Computed properties of ReFePt4Ga2 (R-3m)

ReFePt4Ga2 was modelled from ReMnPt4Ga2 (R-3m; itself made from Co2MnGa by substitution) by replacing Mn by Fe.

Method
We optimised the atoms and lattice with plane-wave PBEsol in VASP, keeping the symmetry. For comparison we relaxed it with the machine-learned potential PET-OMat-S.

Computing times, on virtual CPUs of a shared server
Method | k-points | Work | Runs | Total CPU time
PBEsol (VASP) | 10×10×10 | 4 cells of 8 atoms, relaxed | 40 | 15 h
PET-OMat-S | n/a | 4 cells of 8 atoms, relaxed, some with phonons and elastic constants | 82 | 0.3 min
This crystal was computed as one of a series. A total includes any relaxation, mostly from another method's geometry, and further runs for band edges, spin states, other properties or references, whose cells and meshes can differ.

A machine-learned potential finds that this structure, once disturbed, distorts and gains at least 160 meV per atom. The spins were started parallel, and another order may lie lower.

Properties
Property | Method and value
Formation energy (eV/atom) | PET-OMat-S gives −0.074
Volume per atom (Å³) | PET-OMat-S gives 15.25

Stability
At 0 K, PET-OMat-S finds it unstable against strain.

Structure
The crystal is trigonal (R-3m). Its primitive cell in fractional coordinates:
a, b, c = 4.311, 4.311, 7.666 Å; α, β, γ = 106.33°, 90°, 60°
Fe 0 0 0
Ga 0.2425 0.5151 0.2726
Ga 0.7575 0.4849 0.7274
Re 0.5 0 0.5
Pt 0.6293 0.7413 0.112
Pt 0.3707 0.2587 0.888
Pt 0.1136 0.7728 0.6592
Pt 0.8864 0.2272 0.3408